Relaxed structures: VNbO4

Films of VNbO4 with (110) faces were cut to different thicknesses. Each has the bulk's composition, and bare surfaces. Indices refer to the conventional cell of the ordered crystal (I41md). On the tetragonal axes of the simpler crystal in which V and Nb aren't told apart, (110) is of the type {100}. The in-plane lattice was held at the bulk's, and all atoms relaxed.

The (110) surface of VNbO4 (I41md), 4.7 Å film, spin-polarized, relaxed in r2SCAN:
12
Lattice="5.5681 0.0567 0 -2.3643 5.0416 0 0 0 17.2687" pbc="T T F"
O -0.744 2.211 6.436
O 1.193 4.582 6.505
Nb -0.118 3.683 7.395
V 3.728 1.189 7.591
O 1.927 0.56 8.156
O 3.625 3.069 8.438
O 0.841 3.041 8.83
O 4.711 0.589 9.113
V 0.944 1.161 9.677
Nb 2.666 3.711 9.874
O 2.04 2.24 10.833
O -1.591 4.553 10.763

The (110) surface of VNbO4 (I41md), 7.0 Å film, spin-polarized, relaxed in r2SCAN:
18
Lattice="5.5681 0.0567 0 -2.3643 5.0416 0 0 0 19.6109" pbc="T T F"
O -0.734 2.28 6.458
O 0.979 4.689 6.522
V 3.543 1.308 7.443
Nb -0.252 3.731 7.516
O 1.83 0.582 8.286
O 3.456 3.121 8.344
O 4.673 0.606 8.888
O 0.783 3.057 8.92
V 0.786 1.251 9.805
Nb 2.508 3.991 9.805
O 2.415 2.032 10.691
O -1.481 4.473 10.723
O -0.269 1.901 11.325
O 1.313 4.467 11.267
Nb 3.471 1.392 12.095
V -0.359 3.76 12.168
O 3.8 2.916 13.089
O 2.373 0.327 13.152

The (110) surface of VNbO4 (I41md), 9.4 Å film, spin-polarized, relaxed in r2SCAN:
24
Lattice="5.5681 0.0567 0 -2.3643 5.0416 0 0 0 21.953" pbc="T T F"
O -0.791 2.289 6.396
O 1.086 4.629 6.509
V 3.664 1.244 7.492
Nb -0.18 3.699 7.458
O 1.896 0.556 8.213
O 3.568 3.098 8.406
O 4.746 0.526 8.902
O 0.852 3.015 8.854
V 0.877 1.206 9.738
Nb 2.574 3.845 9.844
O 2.42 2.014 10.683
O -1.488 4.468 10.761
O -0.305 1.947 11.192
O 1.238 4.535 11.27
Nb 3.756 1.325 12.109
V -0.305 3.727 12.215
O 2.035 0.494 13.099
O 3.564 3.047 13.051
O 4.75 0.578 13.547
O 0.714 3.077 13.74
Nb 1.002 1.178 14.495
V 2.481 3.765 14.461
O 2.268 2.109 15.444
O -1.973 4.809 15.557
